Crystal record: MgAgCoF6 (P-31c)

The starting structure is that of LiCaCoF6 (P-31c), with Li replaced by Ag, and Ca replaced by Mg.

Method
VASP relaxed the atoms and the lattice in PBE+U, with PBE PAW potentials (F, Mg, Co, Ag), a 520 eV cutoff, Gaussian smearing of 0.05 eV, U = 3.32 eV on Co d and 5×5×3 k-points along the computed cell's own vectors. r2SCAN was run once at that geometry, with no U, from the same starting spins. The spins are collinear and spin–orbit coupling is left out, so no moment has an orbital part. An atom's moment is the part within a sphere round it, so the atoms' moments needn't add up to the cell's. In a test, such moments on V to Ni lay typically 0.2 to 0.4 μB from measured ordered moments. In a test, a search of spin orders like the one below ended with antiparallel spins for three in four known antiferromagnets, and with parallel ones for seven in eight ferromagnets.

Computing times, on virtual CPUs of a shared Intel Xeon server
Method | k-points | Work | Runs | Total CPU time
PBE+U (VASP) | 5×5×3 | 1 cell of 18 atoms, relaxed | 14 | 3 h
r2SCAN (VASP) | 5×5×3 | 1 cell of 18 atoms, fixed geometry | 1 | 46 min
A total includes any relaxation, mostly from another method's geometry, and further runs for band edges, spin states, other properties or references, whose cells and meshes can differ.

The PBE+U formation energy is against the pure elements, each relaxed by the same method but with no U on Co. It includes the fitted corrections of Wang et al. (2021) that the Materials Project uses: −0.462 eV for each F and −1.638 eV for each Co. In a test on known compounds, such values lay typically 0.05 eV per atom from measured enthalpies, and over 0.18 in one case of ten. It doesn't show whether the crystal is stable against other compounds.

Results
Net spin moment of the 18-atom cell: PBE+U gives 0.00 μB, r2SCAN gives 0.00 μB
Formation energy: PBE+U gives −2.473 eV/atom
Volume: PBE+U gives 12.58 Å³ per atom

In PBE+U the state given has antiparallel spins that cancel, and a gap at the computed k-points. Its spins started with sizes of 4 μB on Co. The crystal was first relaxed from a start with parallel spins, and one other pattern of signs was then tried at that geometry. That lay 2 meV per atom of Co below the first state, so it was relaxed in its turn and is the one given. The first had parallel spins, with a net moment of 8.00 μB for this cell. So small a difference leaves the true order open. The same was done from low starting moments on Co, which ended 83 meV per atom higher, with no moment on Co. The relaxation kept the symmetry of the atoms and their starting spins. Any distortions of under 0.02 Å were then averaged out.

Structure
The crystal is trigonal (P-31c). Its 18-atom cell in fractional coordinates:
a, b, c = 5.399, 5.399, 8.973 Å; α, β, γ = 90°, 90°, 120°
F 0.7233 0.0712 0.3771
F 0.0712 0.3479 0.6229
F 0.6521 0.9288 0.8771
F 0.0712 0.7233 0.8771
F 0.2767 0.3479 0.8771
F 0.9288 0.2767 0.1229
F 0.6521 0.7233 0.6229
F 0.3479 0.0712 0.1229
F 0.9288 0.6521 0.3771
F 0.3479 0.2767 0.3771
F 0.2767 0.9288 0.6229
F 0.7233 0.6521 0.1229
Mg 0 0 0
Mg 0 0 0.5
Co 0.6667 0.3333 0.25
Co 0.3333 0.6667 0.75
Ag 0.3333 0.6667 0.25
Ag 0.6667 0.3333 0.75

Spin moments in μB, in the same order of atoms:
PBE+U: 0.10 −0.10 −0.10 −0.10 −0.10 0.10 −0.10 0.10 0.10 0.10 −0.10 0.10 0.00 0.00 3.22 −3.22 0.06 −0.06
r2SCAN: 0.10 −0.10 −0.10 −0.10 −0.10 0.10 −0.10 0.10 0.10 0.10 −0.10 0.10 0.00 0.00 3.18 −3.18 0.09 −0.09